Computed properties of BaSrZrGeO6 (F-43m)

BaSrZrGeO6 was built from BaSrZrSnO6 (F-43m) by replacing Sn by Ge.

r2SCAN: meta-GGA DFT (VASP), gave the structure
PBE0@PBE: hybrid DFT (GPAW), at the r2SCAN geometry
PBEsol: plane-wave DFT (GPAW), relaxed for itself
MACE-MPA-0: machine-learned potential, relaxed for itself

Computing times, on virtual CPUs of a shared Intel Xeon server
Method | k-points | One run
r2SCAN (VASP) | 7×7×7 | not given
PBEsol (GPAW) | 7×7×7 | 3.5 min on 2 CPUs
SCAN (VASP) | 7×7×7 | not given
PBE0@PBE (GPAW) | 4×4×4 | 7 min on 4 CPUs
MACE-MPA-0 | n/a | under 1 s on 1 CPU
One run is the wall time to compute the 10-atom cell from scratch, at fixed geometry with those k-points, plus any analysis of its bands, orbitals and charges, which differs between methods.

The crystal is cubic (F-43m). Its primitive cell in fractional coordinates:
a, b, c = 5.669, 5.669, 5.669 Å; α, β, γ = 60°, 60°, 60°
O 0.7608 0.2392 0.2392
O 0.2392 0.7608 0.7608
O 0.2392 0.7608 0.2392
O 0.7608 0.2392 0.7608
O 0.2392 0.2392 0.7608
O 0.7608 0.7608 0.2392
Sr 0.25 0.25 0.25
Zr 0.5 0.5 0.5
Ge 0 0 0
Ba 0.75 0.75 0.75

Zr has 6 O at 2.09 Å; Ge has 6 O at 1.92 Å.

At 0 K, MACE-MPA-0 finds no imaginary vibration in a supercell of 80 atoms.

Property | r2SCAN | PBE0@PBE | PBEsol | MACE-MPA-0
Band gap (eV) | 4.70 | 6.75 | 4.07 | n/a
Formation energy (eV/atom) | −3.079 | n/a | −2.873 | −2.876
Volume per atom (Å³) | 12.88 | n/a | 12.76 | 13.31
Bulk modulus (GPa) | n/a | n/a | n/a | 153
Harmonic-mean electron mass (m_e) | 1.013 | n/a | 0.427 | n/a

In r2SCAN the gap is direct; the valence edge is mainly O p; the conduction edge is mainly Zr d.